Relaxed structures: MgTa2O6

Biaxial strain was applied to MgTa2O6 in the (001) plane. Positive strain is tensile. The atoms and the rest of the lattice relaxed, so that the only stress is the imposed one.

MgTa2O6 (P42/mnm), -3% biaxial strain in the (001) plane, relaxed in r2SCAN:
{"group": "P4_2/mnm", "cell": {"a": 4.582, "c": 9.38}, "sites": [["Mg", "2a", 0, 0, 0], ["O", "4f", 0.1923, 0.8077, 0.5], ["O", "8j", 0.1997, 0.8003, 0.1749], ["Ta", "4e", 0, 0, 0.3347]]}

MgTa2O6 (P42/mnm), -1.5% biaxial strain in the (001) plane, relaxed in r2SCAN:
{"group": "P4_2/mnm", "cell": {"a": 4.653, "c": 9.279}, "sites": [["Mg", "2a", 0, 0, 0], ["O", "4f", 0.191, 0.809, 0.5], ["O", "8j", 0.2011, 0.7989, 0.1752], ["Ta", "4e", 0, 0, 0.3334]]}

MgTa2O6 (P42/mnm), +1.5% biaxial strain in the (001) plane, relaxed in r2SCAN:
{"group": "P4_2/mnm", "cell": {"a": 4.795, "c": 9.114}, "sites": [["Mg", "2a", 0, 0, 0], ["O", "4f", 0.1875, 0.8125, 0.5], ["O", "8j", 0.2032, 0.7968, 0.1762], ["Ta", "4e", 0, 0, 0.331]]}

MgTa2O6 (P42/mnm), +1.5% biaxial strain in the (001) plane, relaxed in PBEsol:
{"group": "P4_2/mnm", "cell": {"a": 4.798, "c": 9.098}, "sites": [["Mg", "2a", 0, 0, 0], ["O", "4f", 0.1876, 0.8124, 0.5], ["O", "8j", 0.2036, 0.7964, 0.1765], ["Ta", "4e", 0, 0, 0.3311]]}

MgTa2O6 (P42/mnm), +3% biaxial strain in the (001) plane, relaxed in r2SCAN:
{"group": "P4_2/mnm", "cell": {"a": 4.866, "c": 9.047}, "sites": [["Mg", "2a", 0, 0, 0], ["O", "4f", 0.1852, 0.8148, 0.5], ["O", "8j", 0.2038, 0.7962, 0.1769], ["Ta", "4e", 0, 0, 0.3299]]}

MgTa2O6 (P42/mnm), +3% biaxial strain in the (001) plane, relaxed in PBEsol:
{"group": "P4_2/mnm", "cell": {"a": 4.869, "c": 9.03}, "sites": [["Mg", "2a", 0, 0, 0], ["O", "4f", 0.1854, 0.8146, 0.5], ["O", "8j", 0.2043, 0.7957, 0.1773], ["Ta", "4e", 0, 0, 0.33]]}

MgTa2O6 (P42/mnm), +3% biaxial strain in the (001) plane, other dimensions held, relaxed in r2SCAN:
{"group": "P4_2/mnm", "cell": {"a": 4.866, "c": 9.191}, "sites": [["Mg", "2a", 0, 0, 0], ["O", "4f", 0.1842, 0.8158, 0.5], ["O", "8j", 0.2037, 0.7963, 0.1784], ["Ta", "4e", 0, 0, 0.3305]]}

MgTa2O6 (P42/mnm), +3% biaxial strain in the (001) plane, other dimensions held, relaxed in PBEsol:
{"group": "P4_2/mnm", "cell": {"a": 4.869, "c": 9.176}, "sites": [["Mg", "2a", 0, 0, 0], ["O", "4f", 0.1843, 0.8157, 0.5], ["O", "8j", 0.2042, 0.7958, 0.1789], ["Ta", "4e", 0, 0, 0.3305]]}
